Relaxed structures from a DFT study of Al on Sr's site in SrTiO3 (Pm-3m)

They can include metastable forms and reference structures, such as a clean host or a free molecule. Learned potentials proposed many of the starting structures, and made any amorphous part.

A periodic cell (AlO36Sr11Ti12, charge +1), relaxed in r2SCAN:
60
Lattice="3.9067 7.8133 3.9067 3.9067 3.9067 -7.8133 -3.9067 7.8133 -3.9067" pbc="T T T"
O 0.028 9.666 -9.605
O 2.025 11.699 -9.641
O 1.732 13.765 -7.862
O 2.092 9.65 -7.812
Sr 0.013 11.67 -7.849
O 3.93 5.662 -6.408
O 3.925 13.628 -6.058
O 0.036 9.743 -6.021
O 1.946 11.716 -5.985
Ti 1.932 9.808 -5.915
Ti 1.883 13.688 -5.889
Ti 1.887 5.937 -5.773
Ti -1.957 9.738 -5.796
Ti 5.855 9.785 -5.766
O 3.95 9.861 -5.752
O 0.058 5.799 -5.72
O 2.063 7.789 -5.715
O 0.002 13.657 -5.726
O 1.958 15.603 -5.72
O 6.067 11.705 -5.333
O 2.157 5.657 -3.96
O 1.799 2.127 -3.907
O -2.011 5.925 -3.913
Sr -0.007 7.802 -3.896
Sr 3.899 7.856 -3.864
O 5.926 9.435 -3.905
O -1.59 9.69 -3.915
O 1.85 9.873 -3.899
Sr -0.004 11.726 -3.916
Sr 3.827 11.735 -3.897
Al 7.008 12.529 -3.915
O 2.08 13.551 -3.913
O 5.697 13.828 -3.917
Sr 3.88 15.632 -3.917
O 6.081 11.703 -2.465
O 0.037 5.863 -2.074
O 1.987 7.8 -2.112
O 3.956 9.825 -2.07
O 0.021 13.579 -2.092
O 2.048 15.605 -2.114
Ti -2.014 5.938 -2.029
Ti -1.976 9.773 -2.032
Ti 1.943 9.771 -1.996
Ti 5.872 9.775 -1.997
Ti 1.926 5.861 -1.886
Ti 1.878 13.701 -1.948
O 1.917 3.889 -1.807
O 0.031 9.771 -1.766
O 1.982 11.692 -1.817
O 0.037 1.744 -1.44
Sr -0.008 3.985 -0.01
O 1.87 6.061 0.03
Sr -0.044 7.806 -0.048
Sr 3.954 7.783 0.024
Sr -0.012 11.736 -0.043
Sr 3.877 11.752 -0.006
O 2.179 9.551 0.053
O 1.888 3.876 1.802
O 2.045 11.672 1.803
Ti 1.867 9.839 1.86

A periodic cell (AlO36Sr11Ti12, charge -1), relaxed in r2SCAN:
60
Lattice="3.9067 7.8133 3.9067 3.9067 3.9067 -7.8133 -3.9067 7.8133 -3.9067" pbc="T T T"
O 0 9.735 -9.724
O 1.912 5.9 -7.812
O 1.971 9.752 -7.819
Sr -0.006 11.721 -7.839
O 1.956 13.699 -7.815
O 0.003 5.863 -5.858
Ti 1.953 5.863 -5.876
O -1.907 7.816 -5.909
O 1.94 7.816 -5.851
Ti -1.961 9.757 -5.861
O 0.008 9.785 -5.883
Ti 1.953 9.771 -5.877
O 3.906 9.751 -5.862
O 1.969 11.722 -5.88
O 0.003 13.676 -5.859
Ti 1.957 13.686 -5.865
O 3.909 13.691 -5.877
O 1.919 3.908 -5.828
O 3.907 5.897 -5.831
O 1.948 15.627 -5.843
O 1.949 1.96 -3.91
O -1.912 5.827 -3.914
O 1.95 5.874 -3.906
Sr -0.022 7.811 -3.914
Sr 3.902 7.815 -3.909
O 5.831 9.731 -3.908
O -1.899 9.804 -3.915
O 1.951 9.773 -3.91
Sr 0.004 11.72 -3.917
Sr 3.927 11.724 -3.913
Al 7.779 11.722 -3.924
O 1.973 13.653 -3.916
Sr 3.904 15.63 -3.915
O 0.007 1.99 -1.987
O -1.95 3.912 -1.956
O 1.966 3.912 -1.969
O 0.003 5.85 -1.955
Ti -1.968 5.859 -1.973
Ti 1.944 5.854 -1.96
Ti -1.966 9.75 -1.966
Ti 1.948 9.77 -1.961
Ti 5.863 9.782 -1.957
O 1.976 11.722 -1.963
O 0.005 13.642 -2
Ti 1.952 13.678 -1.952
O -1.891 7.819 -1.897
O 1.946 7.818 -1.948
O 0.007 9.793 -1.944
O 3.905 9.751 -1.949
Sr 0 3.886 -0.008
O 1.947 5.853 -0.007
Sr 0.001 7.81 -0.006
Sr 3.91 7.813 0.014
O 1.957 9.782 -0.001
Sr -0.002 11.736 -0.007
Sr 3.907 11.72 -0.007
O 1.957 3.91 1.944
O 1.907 7.816 1.905
Ti 1.96 9.753 1.95
Ti 1.961 5.854 1.956

A periodic cell (AlO78Sr25Ti26, charge +1), relaxed in r2SCAN:
130
Lattice="11.72 3.9067 0 0 11.72 -3.9067 3.9067 0 11.72" pbc="T T T"
O 11.726 13.865 -2.488
O 1.848 7.841 -2.027
Ti 9.73 9.673 -1.958
Ti 1.929 9.767 -2.05
O 7.813 9.803 -2.047
O 5.863 11.707 -2.024
O 5.922 7.798 -1.882
Ti 5.822 9.741 -1.941
O 11.702 9.712 -1.877
Ti 9.677 13.565 -1.853
O 3.906 9.722 -1.776
O 2.031 11.729 -1.815
O 9.833 11.734 -1.769
O 7.842 13.717 -1.774
O 1.923 1.931 0.004
Sr 3.879 3.9 0.004
Sr 7.721 3.882 0
O 5.788 5.784 0
O 2.015 5.951 0.006
O 9.795 6.218 -0.006
Sr 3.897 7.777 -0.018
Sr 7.762 7.79 0.007
Sr 11.75 7.796 0.002
O 9.653 9.6 0.002
O 1.701 9.667 -0.025
O 5.968 9.814 0.015
Sr 7.759 11.65 0.039
Sr 11.719 11.622 0.036
Sr 3.905 11.709 0.004
O 9.995 13.876 -0.048
O 9.954 3.914 1.419
O 3.875 9.712 1.774
O 1.965 11.702 1.822
O 9.778 11.719 1.789
O 7.819 13.631 1.789
Ti 1.894 1.9 1.92
O 3.919 1.954 1.856
O 1.992 3.911 1.873
Ti 5.851 5.832 1.947
O 7.836 5.762 1.884
Ti 9.775 5.835 1.863
O 5.899 7.795 1.914
Ti 1.923 9.741 1.873
O 11.706 9.727 1.871
Ti 5.786 1.935 1.977
O 5.837 3.891 2.023
Ti 1.941 5.807 1.964
O 3.904 5.879 2.026
Ti 5.816 9.749 1.975
Ti 9.737 9.713 1.962
O 5.821 11.703 2.032
Ti 9.759 13.649 1.985
O 11.735 5.944 2.064
O 1.914 7.816 2.086
O 9.718 7.804 2.137
O 7.782 9.784 2.097
O 11.717 13.682 2.138
O 5.741 1.87 3.908
O 2.036 2.062 3.93
Sr 3.888 3.878 3.904
Sr 11.759 3.947 3.856
O 9.706 5.625 3.865
O 5.917 5.911 3.907
Sr 3.897 7.744 3.855
Sr 7.781 7.786 3.904
Sr 11.707 7.787 3.904
O 13.587 9.634 3.923
O 5.6 9.699 3.948
O 9.865 9.889 3.899
Sr 7.787 11.7 3.905
Sr 11.677 11.663 3.875
Sr 3.938 11.759 3.933
O 9.63 13.551 3.892
Sr 7.75 3.908 3.954
O 13.893 13.869 3.957
O 9.783 7.791 5.718
O 7.803 9.732 5.684
O 13.729 11.737 5.689
O 11.743 13.733 5.679
O 5.882 3.899 5.794
O 3.889 5.805 5.793
Ti 9.75 5.824 5.808
O 11.712 5.826 5.801
Ti 9.723 9.743 5.842
O 5.932 11.731 5.751
Ti 13.582 13.575 5.753
Ti 5.858 1.946 5.885
Ti 13.674 5.806 5.864
Ti 5.827 5.861 5.856
O 7.796 5.902 5.903
O 5.753 7.833 5.922
Ti 13.64 9.69 5.877
Ti 5.825 9.787 5.917
O 9.776 11.712 5.946
Ti 9.691 13.652 5.873
O 3.901 1.97 5.974
O 9.711 3.891 5.98
O 13.639 7.791 6.046
O 11.716 9.775 5.95
O 3.908 9.954 6.399
O 5.98 2.02 7.807
Sr 3.916 3.893 7.817
Sr 7.781 3.91 7.825
Sr 11.654 3.916 7.761
O 5.79 5.804 7.811
O 9.823 5.935 7.805
Sr 3.888 7.724 7.815
Sr 7.805 7.771 7.796
Sr 11.675 7.775 7.808
O 9.634 9.661 7.806
O 6.208 9.79 7.813
O 13.729 9.931 7.813
Sr 7.801 11.734 7.819
Sr 11.658 11.658 7.815
O 13.481 13.478 7.819
Al 14.784 14.785 7.817
O 13.601 5.605 7.87
O 3.926 2.043 9.649
O 13.621 7.803 9.564
O 9.727 3.896 9.677
Ti 9.754 5.84 9.743
O 7.807 5.923 9.7
Ti 5.799 1.905 9.815
O 5.911 3.923 9.834
Ti 5.839 5.834 9.771
O 11.739 5.756 9.84
Ti 13.678 5.812 9.82
O 7.83 1.951 9.879
O 13.862 3.91 10.303
O 9.904 1.999 11.717

A periodic cell (AlO36Sr11Ti12, charge +1), relaxed in HSE06:
60
Lattice="3.9067 7.8133 3.9067 3.9067 3.9067 -7.8133 -3.9067 7.8133 -3.9067" pbc="T T T"
Ti 1.866 13.581 -9.824
O 2.018 11.757 -9.648
O 1.775 9.702 -7.862
O -1.75 9.968 -7.884
Sr 0.009 11.739 -7.864
O 2.054 6.212 -7.82
O 2.055 13.767 -7.781
Sr 3.87 15.523 -7.831
O 3.939 17.767 -6.401
Ti 1.951 5.835 -6.023
O -1.84 7.858 -6.004
Ti 5.758 9.659 -5.961
O 3.935 9.808 -6.037
Ti 1.858 9.719 -5.949
O 1.969 11.744 -5.925
Ti 1.888 13.609 -5.894
Ti -2.021 9.71 -5.793
O 0.041 9.804 -5.769
Ti 5.824 13.624 -5.836
O 3.961 5.964 -5.745
O 1.963 7.855 -5.739
O 3.961 13.608 -5.709
O 2.044 15.655 -5.7
O 6.075 11.751 -5.337
Sr -0.011 11.665 -3.959
O 1.897 5.691 -3.929
O -1.574 5.958 -3.911
Sr 0.019 7.831 -3.948
Sr 3.851 7.787 -3.938
O 5.69 9.606 -3.908
O -1.952 9.731 -3.915
O 2.056 9.866 -3.872
Al 6.992 10.895 -3.913
Sr 3.797 11.689 -3.912
Sr 3.888 15.569 -3.888
O 1.77 13.583 -3.813
O 6.086 11.742 -2.478
O 0.072 2.057 -2.094
Ti -1.987 5.85 -2.096
Ti 1.92 5.81 -2.056
O 3.953 5.903 -2.051
O 2.004 7.822 -2.072
O -1.853 11.757 -2.077
O 3.995 13.595 -2.106
Ti 1.88 9.718 -1.995
O 0.043 9.758 -1.999
Ti 5.766 9.668 -1.861
Ti 1.912 13.668 -1.904
O 2.023 3.953 -1.823
O 0.057 5.86 -1.805
O 3.951 9.833 -1.793
O 1.907 11.751 -1.79
O 0.048 13.881 -1.428
Sr -0.006 3.905 -0.082
Sr -0.057 7.795 -0.072
Sr 3.85 11.709 0.011
O 2.161 6.043 0.072
Sr 3.898 7.802 0.051
O 1.887 9.548 0.095
O 1.895 11.785 1.797

A periodic cell (AlO36Sr11Ti12, net moment 1 μB), relaxed in HSE06:
60
Lattice="3.9067 7.8133 3.9067 3.9067 3.9067 -7.8133 -3.9067 7.8133 -3.9067" pbc="T T T"
O 0.047 9.66 -9.632
O 2.012 11.684 -9.643
Sr 0.019 11.693 -7.857
Sr 3.888 7.894 -7.812
O 2.09 9.645 -7.808
O 1.745 13.754 -7.845
O 3.919 5.677 -6.389
O 3.944 13.628 -6.063
O 0.056 9.755 -6.026
O 1.952 11.71 -5.987
Ti 1.915 9.822 -5.932
Ti 1.872 13.692 -5.885
Ti 1.877 5.947 -5.768
Ti -1.973 9.734 -5.803
O 3.954 9.854 -5.764
O 0.068 5.774 -5.72
O 2.045 7.787 -5.72
Ti 5.842 9.769 -5.735
O 0.02 13.682 -5.734
O 1.976 15.599 -5.734
O 6.052 11.703 -5.333
O 2.16 5.669 -3.979
Sr -0.019 7.816 -3.899
Sr 3.901 7.85 -3.855
O 5.925 9.432 -3.916
O 1.845 9.87 -3.903
Sr -0.005 11.731 -3.905
Sr 3.824 11.73 -3.898
Al 6.98 12.543 -3.909
O 2.083 13.53 -3.938
O 5.674 13.833 -3.911
Sr 3.876 15.635 -3.93
O -1.578 9.702 -3.84
O 6.079 11.698 -2.462
O 0.041 5.889 -2.063
O 1.998 7.823 -2.11
Ti -1.974 9.765 -2.064
O 3.962 9.818 -2.09
O 0.021 13.565 -2.085
O 2.056 15.524 -2.124
Ti -2.02 5.944 -2.038
Ti 1.936 9.766 -2.014
Ti 5.854 9.781 -1.971
Ti 1.914 5.842 -1.858
Ti 1.869 13.709 -1.947
O 1.937 3.971 -1.791
O 1.991 11.663 -1.824
O 0.045 9.761 -1.743
O 0.014 1.749 -1.417
Sr -0.055 7.809 -0.058
O 5.735 9.954 -0.078
Sr -0.027 11.724 -0.054
O 1.881 6.08 0.031
Sr 3.947 7.771 0.021
Sr 3.868 11.756 -0.003
O 1.922 13.702 0.001
O 2.205 9.557 0.07
O 1.883 3.884 1.815
O 2.058 11.662 1.816
Ti 1.87 9.848 1.855

A periodic cell (AlO36Sr11Ti12, charge -1), relaxed in HSE06:
60
Lattice="3.9067 7.8133 3.9067 3.9067 3.9067 -7.8133 -3.9067 7.8133 -3.9067" pbc="T T T"
O 0.004 9.729 -9.72
O 1.97 9.753 -7.812
Sr -0.005 11.72 -7.838
O 1.953 13.697 -7.814
O 0.004 5.86 -5.859
Ti 1.955 5.86 -5.877
O 1.942 7.815 -5.85
Ti -1.963 9.755 -5.859
O 0.01 9.783 -5.883
Ti 1.954 9.768 -5.875
O 3.906 9.756 -5.86
O 1.967 11.719 -5.878
O 0.004 13.676 -5.859
Ti 1.956 13.683 -5.867
O 3.908 13.689 -5.875
O 3.91 5.904 -5.825
O 1.951 15.623 -5.842
O -1.909 5.821 -3.91
O 1.952 5.871 -3.904
Sr -0.024 7.809 -3.919
Sr 3.903 7.816 -3.908
O 5.828 9.729 -3.909
O -1.896 9.808 -3.913
O 1.948 9.773 -3.908
Sr -0.001 11.721 -3.917
Sr 3.921 11.725 -3.91
Al 7.775 11.72 -3.926
O 1.971 13.657 -3.916
O 5.817 13.714 -3.908
Sr 3.91 15.627 -3.912
O 0.005 1.995 -1.992
O -1.95 3.915 -1.958
O 1.965 3.912 -1.97
Ti -1.965 5.862 -1.969
O 0.008 5.851 -1.958
Ti 1.946 5.853 -1.959
O 1.943 7.818 -1.952
Ti -1.965 9.753 -1.968
Ti 1.951 9.77 -1.958
O 3.907 9.756 -1.953
Ti 5.866 9.781 -1.959
O 1.973 11.722 -1.962
O 0.006 13.638 -2.006
O 2.004 15.629 -2.012
O -1.89 7.823 -1.897
O 0.011 9.788 -1.947
O 5.82 11.718 -1.917
Ti 1.951 13.68 -1.948
Sr 0 3.892 -0.008
O 1.946 5.855 -0.007
Sr 0 7.81 -0.008
Sr 3.905 7.816 0.008
O 1.956 9.781 -0.002
O 5.858 9.771 -0.004
Sr -0.004 11.73 -0.009
Sr 3.906 11.719 -0.007
O 1.956 3.915 1.946
O 1.906 7.821 1.906
Ti 1.959 9.758 1.949
Ti 1.962 5.855 1.955

A periodic cell (AlO36Sr11Ti12, charge +1), relaxed in DD-RSH-CAM:
60
Lattice="3.9067 7.8133 3.9067 3.9067 3.9067 -7.8133 -3.9067 7.8133 -3.9067" pbc="T T T"
Ti 1.871 13.586 -9.826
O 2.02 11.758 -9.664
O 1.786 9.716 -7.858
O -1.761 9.954 -7.896
Sr 0.006 11.732 -7.862
O 2.045 6.205 -7.821
O 2.04 13.754 -7.777
Sr 3.872 15.516 -7.832
O 3.938 17.768 -6.402
Ti 1.957 5.836 -6.027
O -1.84 7.861 -5.995
Ti 5.751 9.654 -5.955
O 3.934 9.807 -6.021
Ti 1.863 9.723 -5.949
O 1.965 11.743 -5.91
Ti 1.892 13.609 -5.891
O 0.045 13.712 -5.944
O 3.962 5.958 -5.758
O 1.965 7.856 -5.754
Ti -2.015 9.716 -5.791
O 0.044 9.799 -5.786
Ti 5.828 13.625 -5.829
O 3.961 13.608 -5.725
O 2.038 15.653 -5.716
O 6.073 11.746 -5.342
Sr -0.01 11.661 -3.961
O 1.915 5.708 -3.925
O -1.583 5.948 -3.911
Sr 0.024 7.826 -3.948
Sr 3.847 7.781 -3.942
O 5.701 9.616 -3.91
O -1.935 9.746 -3.916
O 2.048 9.857 -3.87
Al 6.988 10.893 -3.915
Sr 3.793 11.698 -3.91
Sr 3.887 15.562 -3.886
O 1.78 13.597 -3.811
O 6.082 11.741 -2.481
O 0.074 2.056 -2.081
Ti 1.927 5.814 -2.054
Ti -1.985 5.858 -2.099
O 2 7.825 -2.061
O -1.862 11.756 -2.061
O 3.996 13.6 -2.09
Ti 1.88 9.72 -1.993
O 0.046 9.759 -1.982
Ti 5.761 9.663 -1.868
Ti 1.914 13.674 -1.898
O 2.021 3.955 -1.838
O 0.057 5.862 -1.818
O 3.95 9.83 -1.809
O 1.909 11.752 -1.801
O 0.046 13.879 -1.429
Sr -0.016 3.911 -0.089
Sr -0.06 7.796 -0.08
Sr 3.849 11.709 0.018
O 2.148 6.029 0.082
Sr 3.889 7.794 0.058
O 1.902 9.562 0.096
O 1.9 11.785 1.809

A periodic cell (AlO36Sr11Ti12, net moment 1 μB), relaxed in DD-RSH-CAM:
60
Lattice="3.9067 7.8133 3.9067 3.9067 3.9067 -7.8133 -3.9067 7.8133 -3.9067" pbc="T T T"
O 0.052 9.661 -9.643
O 2.011 11.685 -9.647
Sr 0.014 11.689 -7.858
Sr 3.904 7.896 -7.81
O 2.089 9.655 -7.812
O 1.75 13.745 -7.843
O 3.908 5.681 -6.384
O 0.068 9.756 -6.027
O 1.952 11.714 -5.984
O 3.946 13.638 -6.049
Ti 1.919 9.824 -5.924
Ti 1.881 13.685 -5.889
Ti 1.875 5.953 -5.771
Ti -1.974 9.731 -5.804
O 3.957 9.845 -5.767
O 0.068 5.784 -5.723
O 2.036 7.791 -5.732
Ti 5.849 9.767 -5.738
O 0.021 13.683 -5.74
O 1.97 15.599 -5.74
O 6.044 11.7 -5.33
O 2.149 5.682 -3.978
O -1.972 5.879 -3.908
Sr -0.021 7.823 -3.894
Sr 3.907 7.853 -3.857
O 5.926 9.435 -3.916
O 1.855 9.868 -3.903
Sr -0.013 11.722 -3.907
Sr 3.823 11.732 -3.905
Al 6.967 12.551 -3.908
O 2.067 13.529 -3.936
O 5.674 13.829 -3.907
Sr 3.863 15.636 -3.932
O -1.59 9.7 -3.834
O 6.07 11.702 -2.466
O 0.045 5.896 -2.054
O 2.001 7.826 -2.095
Ti -1.969 9.762 -2.062
O 3.964 9.813 -2.088
O 0.019 13.557 -2.075
O 2.043 15.516 -2.129
Ti -2.011 5.94 -2.037
Ti 1.944 9.763 -2.014
Ti 5.869 9.772 -1.984
Ti 1.926 5.845 -1.856
Ti 1.87 13.7 -1.944
O 1.934 3.982 -1.795
O 0.048 9.757 -1.753
O 1.993 11.661 -1.835
O -0.009 1.751 -1.41
Sr -0.053 7.811 -0.053
O 5.743 9.952 -0.089
Sr -0.022 11.719 -0.058
O 1.886 6.078 0.036
Sr 3.946 7.765 0.015
Sr 3.866 11.762 -0.006
O 2.2 9.57 0.074
O 1.884 3.877 1.827
O 2.054 11.662 1.828
Ti 1.873 9.849 1.859

A periodic cell (AlO36Sr11Ti12, charge -1), relaxed in DD-RSH-CAM:
60
Lattice="3.9067 7.8133 3.9067 3.9067 3.9067 -7.8133 -3.9067 7.8133 -3.9067" pbc="T T T"
O 0.006 9.725 -9.717
O 1.969 9.754 -7.81
Sr -0.006 11.719 -7.838
O 1.953 13.695 -7.814
O 0.004 5.86 -5.859
Ti 1.956 5.859 -5.877
O 1.943 7.814 -5.851
Ti -1.963 9.755 -5.859
O 0.011 9.782 -5.882
Ti 1.954 9.767 -5.873
O 3.905 9.757 -5.86
O 1.966 11.717 -5.877
O 0.005 13.675 -5.86
Ti 1.957 13.682 -5.866
O 3.907 13.687 -5.874
O 3.911 5.908 -5.821
O 1.951 15.621 -5.843
O -1.906 5.817 -3.908
O 1.952 5.871 -3.904
Sr -0.024 7.807 -3.92
Sr 3.904 7.816 -3.909
O 5.824 9.725 -3.909
O -1.893 9.812 -3.913
O 1.948 9.773 -3.906
Sr -0.003 11.72 -3.915
Sr 3.92 11.726 -3.91
Al 7.774 11.72 -3.926
O 1.97 13.658 -3.916
O 5.814 13.717 -3.907
Sr 3.91 15.627 -3.913
O 0.005 1.998 -1.996
O -1.95 3.917 -1.959
O 1.965 3.913 -1.97
Ti -1.963 5.863 -1.967
O 0.01 5.852 -1.958
Ti 1.947 5.854 -1.958
O 1.944 7.819 -1.954
Ti -1.963 9.756 -1.968
Ti 1.952 9.77 -1.957
O 3.908 9.756 -1.954
Ti 5.867 9.779 -1.96
O 1.972 11.721 -1.962
O 0.006 13.634 -2.009
O 2.006 15.629 -2.015
O -1.889 7.824 -1.895
O 0.013 9.787 -1.948
O 5.816 11.717 -1.914
Ti 1.951 13.681 -1.947
Sr -0.001 3.893 -0.009
O 1.946 5.856 -0.008
Sr -0.001 7.81 -0.009
Sr 3.905 7.816 0.008
O 1.956 9.78 -0.002
O 5.858 9.771 -0.004
Sr -0.005 11.728 -0.01
Sr 3.905 11.719 -0.007
O 1.955 3.917 1.946
O 1.903 7.823 1.904
Ti 1.959 9.761 1.949
Ti 1.961 5.857 1.954

A periodic cell (AlO36Sr11Ti12, charge +1), relaxed in r2SCAN:
60
Lattice="3.9067 7.8133 3.9067 3.9067 3.9067 -7.8133 -3.9067 7.8133 -3.9067" pbc="T T T"
Ti 1.886 13.593 -9.824
O 2.01 11.738 -9.628
O 1.763 9.679 -7.859
O -1.752 9.975 -7.875
Sr 0.029 11.76 -7.859
O 2.055 6.202 -7.827
O 2.054 13.778 -7.787
Sr 3.885 15.527 -7.827
O 3.921 17.758 -6.4
Ti 1.964 5.843 -5.994
O 3.928 9.801 -6.039
Ti 1.876 9.731 -5.938
O 1.956 11.724 -5.944
Ti 1.915 13.621 -5.885
Ti -2.001 9.726 -5.815
O 0.024 9.794 -5.753
Ti 5.854 13.643 -5.831
O 3.943 5.968 -5.739
O 1.958 7.838 -5.728
O 3.936 13.603 -5.715
O 2.04 15.652 -5.691
O 6.066 11.732 -5.337
O 1.879 5.674 -3.946
O -1.583 5.968 -3.912
Sr 0.03 7.845 -3.942
Sr 3.864 7.788 -3.926
O 5.677 9.599 -3.906
O -1.986 9.706 -3.912
O 2.068 9.873 -3.883
Al 6.996 10.896 -3.915
Sr 0.008 11.666 -3.95
Sr 3.819 11.706 -3.913
Sr 3.918 15.571 -3.892
O 1.76 13.571 -3.835
O 6.083 11.728 -2.475
Ti -1.976 5.868 -2.08
O 3.937 5.897 -2.066
O 1.993 7.815 -2.09
O -1.856 11.752 -2.085
O 3.963 13.596 -2.112
O 2.059 15.665 -2.122
Ti 1.937 5.825 -2.035
O 0.022 9.748 -2.021
Ti 1.894 9.732 -1.983
Ti 5.777 9.683 -1.868
Ti 1.932 13.681 -1.908
O 2.018 3.944 -1.807
O 0.043 5.857 -1.793
O 3.939 9.835 -1.791
O 1.897 11.74 -1.79
O 0.029 13.874 -1.426
Sr 0.011 3.9 -0.07
Sr -0.045 7.812 -0.056
Sr 3.862 11.731 0.013
O 2.157 6.045 0.062
Sr 3.912 7.811 0.053
O 1.87 9.543 0.067
O 3.954 9.87 1.794
O 1.895 11.759 1.789
Ti 1.865 5.765 1.859

A periodic cell (AlO36Sr11Ti12, charge +1), relaxed in DD-RSH-CAM:
60
Lattice="3.9067 7.8133 3.9067 3.9067 3.9067 -7.8133 -3.9067 7.8133 -3.9067" pbc="T T T"
O 2.022 11.681 -9.673
O 0.037 9.671 -9.622
Sr 0.005 11.684 -7.86
Sr 3.833 11.722 -7.886
Al 3.087 4.737 -7.823
O 2.073 9.674 -7.793
O 1.765 13.73 -7.839
O 3.931 5.676 -6.393
O 0.043 9.75 -5.981
O 3.938 13.625 -6.035
Ti 1.911 9.833 -5.927
O 1.955 11.702 -5.941
Ti 1.87 13.707 -5.913
Ti 1.866 5.962 -5.785
Ti -1.974 9.767 -5.837
O 3.972 9.85 -5.767
Ti 5.84 9.804 -5.818
O 0.072 5.799 -5.737
O 2.047 7.783 -5.73
O 0.015 13.639 -5.744
O 1.963 15.591 -5.745
O 6.066 11.694 -5.334
O 2.134 5.675 -3.962
O -1.961 5.87 -3.901
Sr -0.033 7.823 -3.902
Sr 3.898 7.869 -3.884
O 5.928 9.439 -3.899
O -1.598 9.711 -3.89
O 1.89 9.84 -3.885
Sr -0.008 11.745 -3.924
Sr 3.811 11.761 -3.913
O 2.061 13.578 -3.897
O 5.704 13.824 -3.914
Sr 3.846 15.649 -3.927
O 1.817 2.098 -3.831
O 6.081 11.7 -2.46
O 2.017 7.782 -2.078
Ti -1.988 9.774 -2.092
Ti 5.866 9.778 -2.097
O 0.034 13.574 -2.052
O 2.051 15.592 -2.068
Ti -2.031 5.943 -2.045
O 0.069 5.869 -2.038
Ti 1.925 9.797 -2.014
O 3.994 9.822 -2.044
Ti 1.86 13.731 -1.954
Ti 1.926 5.884 -1.911
O 1.923 3.888 -1.797
O 0.059 9.746 -1.786
O 1.992 11.668 -1.844
O 0.042 1.754 -1.433
Sr -0.021 11.721 -0.085
Sr -0.018 3.998 -0.028
Sr 3.961 7.811 -0.017
Sr 3.857 11.756 -0.015
O 1.904 6.053 0.056
O 2.172 9.573 0.069
O 1.899 3.858 1.838
O 2.04 11.665 1.831
Ti 1.854 9.858 1.853
